Relaxed structures: Mo3IrPtAl3

One point defect at a time was put into Mo3IrPtAl3: Ir-on-Al antisite; Ir vacancy; Ir-on-Pt antisite. The perfect cell has 32 atoms. Its lattice was held, and the atoms relaxed.

A neutral Ir-on-Al antisite in Mo3IrPtAl3 (R3), 32-atom cell, relaxed in r2SCAN:
32
Lattice="0 8.0081 2.8779 6.9352 4.004 -2.8779 -6.9352 4.004 -2.8779" pbc="T T T"
Ir -0.823 9.526 -3.656
Al 1.752 7.975 -3.607
Al -0.907 6.501 -3.531
Ir 0.009 15.965 -2.863
Ir 3.435 10 -2.817
Mo -2.537 4.45 -2.168
Mo 1.692 5.923 -2.214
Mo -5.207 5.994 -2.161
Mo 0.893 10.477 -2.175
Mo -1.72 11.992 -2.156
Mo 0.84 13.634 -2.167
Mo 4.354 4.488 -2.104
Mo -2.667 7.513 -2.111
Mo 4.303 7.604 -2.144
Pt 0.013 7.994 -1.47
Al -1.75 9.946 -0.792
Al -0.88 2.555 -0.662
Al 1.776 3.968 -0.729
Al -0.88 5.564 -0.721
Al -4.376 8.514 -0.685
Al 2.551 8.514 -0.682
Al 5.218 9.993 -0.721
Al 2.619 11.506 -0.716
Al -4.341 11.582 -0.727
Ir 3.447 6.022 0.006
Ir 0.022 11.987 0.004
Mo 0.974 6.457 0.646
Mo 0.802 9.557 0.747
Mo -1.758 8.025 0.761
Pt 0.029 4.035 1.402
Pt -3.436 9.994 1.422
Pt 3.488 10.013 1.378

A neutral Ir-on-Al antisite in Mo3IrPtAl3 (R3), 32-atom cell, relaxed in PBEsol:
32
Lattice="0 7.981 2.8648 6.9117 3.9905 -2.8648 -6.9117 3.9905 -2.8648" pbc="T T T"
Al 1.748 7.951 -3.585
Ir -0.836 9.513 -3.626
Al -0.904 6.472 -3.527
Ir 0.005 15.921 -2.857
Ir 3.434 9.966 -2.823
Mo -2.52 4.427 -2.157
Mo 1.666 5.905 -2.199
Mo 0.906 10.437 -2.167
Mo 0.849 13.588 -2.157
Mo 4.352 4.467 -2.105
Mo -5.21 5.976 -2.143
Mo -2.643 7.508 -2.118
Mo 4.302 7.572 -2.135
Mo -1.737 11.948 -2.15
Pt 0.01 7.973 -1.454
Al -1.729 9.916 -0.783
Al -0.878 2.53 -0.665
Al 1.775 3.958 -0.718
Al -0.881 5.55 -0.713
Al -4.355 8.482 -0.689
Al 2.547 8.476 -0.686
Al 5.207 9.96 -0.714
Al -4.327 11.541 -0.721
Al 2.609 11.47 -0.707
Ir 3.432 5.994 -0.011
Ir 0.02 11.943 -0.012
Mo 0.961 6.443 0.651
Mo 0.813 9.529 0.738
Mo -1.771 7.991 0.751
Pt 0.031 4.024 1.419
Pt -3.432 9.961 1.427
Pt 3.47 9.973 1.392

A neutral Ir vacancy in Mo3IrPtAl3 (R3), 32-atom cell, relaxed in r2SCAN:
{"group": "R3", "cell": {"a": 13.87, "c": 8.634}, "sites": [["Al", "9b", 0.0043, 0.8695, 0.2585], ["Al", "9b", 0.0401, 0.841, 0.5745], ["Al", "9b", 0.055, 0.3351, 0.5802], ["Al", "9b", 0.173, 0.6941, 0.5949], ["Ir", "9b", 0.1642, 0.823, 0.341], ["Mo", "9b", 0.032, 0.6967, 0.0834], ["Mo", "9b", 0.0539, 0.2293, 0.0941], ["Mo", "9b", 0.1239, 0.003, 0.749], ["Mo", "9b", 0.1595, 0.4491, 0.075], ["Pt", "3a", 0, 0, 0.4825], ["Pt", "9b", 0.1664, 0.3347, 0.8223]]}

A neutral Ir vacancy in Mo3IrPtAl3 (R3), 32-atom cell, relaxed in PBEsol:
{"group": "R3", "cell": {"a": 13.823, "c": 8.594}, "sites": [["Al", "9b", 0.0034, 0.8716, 0.257], ["Al", "9b", 0.0398, 0.8375, 0.5758], ["Al", "9b", 0.0558, 0.3367, 0.5782], ["Al", "9b", 0.1759, 0.1521, 0.9348], ["Ir", "9b", 0.1629, 0.8238, 0.3382], ["Mo", "9b", 0, 0.6354, 0.7463], ["Mo", "9b", 0.0505, 0.2274, 0.0972], ["Mo", "9b", 0.1284, 0.0041, 0.7427], ["Mo", "9b", 0.1599, 0.4506, 0.076], ["Pt", "3a", 0, 0, 0.4885], ["Pt", "9b", 0.0005, 0.4995, 0.4913]]}

A neutral Ir-on-Pt antisite in Mo3IrPtAl3 (R3), 32-atom cell, relaxed in r2SCAN:
{"group": "R3", "cell": {"a": 13.87, "c": 8.634}, "sites": [["Al", "9b", 0.0405, 0.3353, 0.5827], ["Al", "9b", 0.0436, 0.8331, 0.5881], ["Al", "9b", 0.1284, 0.1267, 0.2494], ["Al", "9b", 0.1635, 0.7052, 0.5838], ["Ir", "3a", 0, 0, 0.5014], ["Ir", "3a", 0, 0, 0.997], ["Ir", "9b", 0.1665, 0.833, 0.3334], ["Mo", "9b", 0.0392, 0.2011, 0.0798], ["Mo", "9b", 0.0399, 0.7034, 0.0833], ["Mo", "9b", 0.1317, 0.0053, 0.7462], ["Mo", "9b", 0.1684, 0.4695, 0.0877], ["Pt", "9b", 0.1656, 0.3348, 0.8329]]}

A neutral Ir-on-Pt antisite in Mo3IrPtAl3 (R3), 32-atom cell, relaxed in PBEsol:
{"group": "R3", "cell": {"a": 13.823, "c": 8.594}, "sites": [["Al", "9b", 0.0398, 0.3352, 0.5826], ["Al", "9b", 0.0431, 0.8331, 0.5882], ["Al", "9b", 0.1289, 0.1274, 0.2497], ["Al", "9b", 0.1638, 0.7048, 0.5841], ["Ir", "3a", 0, 0, 0.5022], ["Ir", "3a", 0, 0, 0.9962], ["Ir", "9b", 0.1666, 0.8331, 0.3323], ["Mo", "9b", 0.0386, 0.2004, 0.0794], ["Mo", "9b", 0.0393, 0.7027, 0.0832], ["Mo", "9b", 0.1319, 0.0053, 0.7461], ["Mo", "9b", 0.1683, 0.4699, 0.0876], ["Pt", "9b", 0.1656, 0.3349, 0.8342]]}
